Ag2GaAsSe4 (I-4)

The starting structure is a calculated one from the Alexandria database (agm004786417).

HSE06: hybrid DFT (VASP), gave the structure
r2SCAN: meta-GGA DFT (VASP), relaxed for itself
PET-OMat-S+D3(BJ): machine-learned potential, relaxed for itself

Computing times, on virtual CPUs of a shared Intel Xeon server
Method | k-points | One run
HSE06 (VASP) | 2×2×2 | 7.9 min on 1 CPU
r2SCAN (VASP) | 5×5×5 | 3.8 min on 4 CPUs
LAK (VASP) | 5×5×5 | 3.8 min on 2 CPUs
SCAN+rVV10 (VASP) | 5×5×5 | 4.6 min on 2 CPUs
PBE0-1/3 (VASP) | 3×3×3 | 2.1 min on 12 CPUs
PET-OMat-S+D3(BJ) | n/a | under 1 s on 1 CPU
One run is the wall time to compute the 8-atom cell from scratch, at fixed geometry with those k-points, plus any analysis of its bands, orbitals and charges, which differs between methods. Semilocal runs correct the energies, forces and stresses of HSE06 (VASP) for a coarse k-mesh, and a single run's time leaves them out.

A machine-learned potential finds that this structure, once disturbed, distorts and gains at least 9 meV per atom. Optical values are for the mean permittivity over polarisations, from direct transitions, broadened by 0.1 eV or more, and lack excitons, local fields and phonons. They have a k-mesh of their own (8×8×8), which can leave them a few per cent off. For HSE06 they come from its own bands, often on a coarser mesh. The onset of absorption is not the band gap. In tests on known crystals, it was typically 23% too low in PBEsol and 8% too low in r2SCAN, but 9% too high with the hybrid HSE06. The HSE06 k-mesh is coarse, which can put its gap about 0.1 eV off.

data_Ag2GaAsSe4
_symmetry_space_group_name_H-M 'I-4'
_symmetry_Int_Tables_number 82
_cell_length_a 6.073
_cell_length_b 6.073
_cell_length_c 11.553
_cell_angle_alpha 90
_cell_angle_beta 90
_cell_angle_gamma 90
loop_
_atom_site_label
_atom_site_fract_x
_atom_site_fract_y
_atom_site_fract_z
Ga1 0 0 0.5
As1 0 0.5 0.25
Se1 0.2281 0.2369 0.3804
Ag1 0 0 0
Ag2 0.5 0 0.25

Property | Method and value
Band gap (eV) | HSE06 gives 1.43, r2SCAN gives 1.03
Formation energy (eV/atom) | HSE06 gives −0.265, r2SCAN gives −0.235, PET-OMat-S+D3(BJ) gives −0.140
Volume per atom (Å³) | HSE06 gives 26.63, r2SCAN gives 26.47, PET-OMat-S+D3(BJ) gives 26.13
Onset of strong absorption (10 per μm), in eV | HSE06 gives 1.85, r2SCAN gives 1.46
Reflectance at 589 nm (%) | HSE06 gives 35.5, r2SCAN gives 36.2
Refractive index at 589 nm | HSE06 gives 3.26, r2SCAN gives 3.52

In HSE06 the gap is indirect. PBE0-1/3 typically makes a semiconductor's gap 1.1 eV too wide. The hybrid PBE0-1/3 in the program VASP disagrees on the band gap, giving 2.50 eV.

At 0 K, PET-OMat-S+D3(BJ) finds a vibration that is very soft or unstable.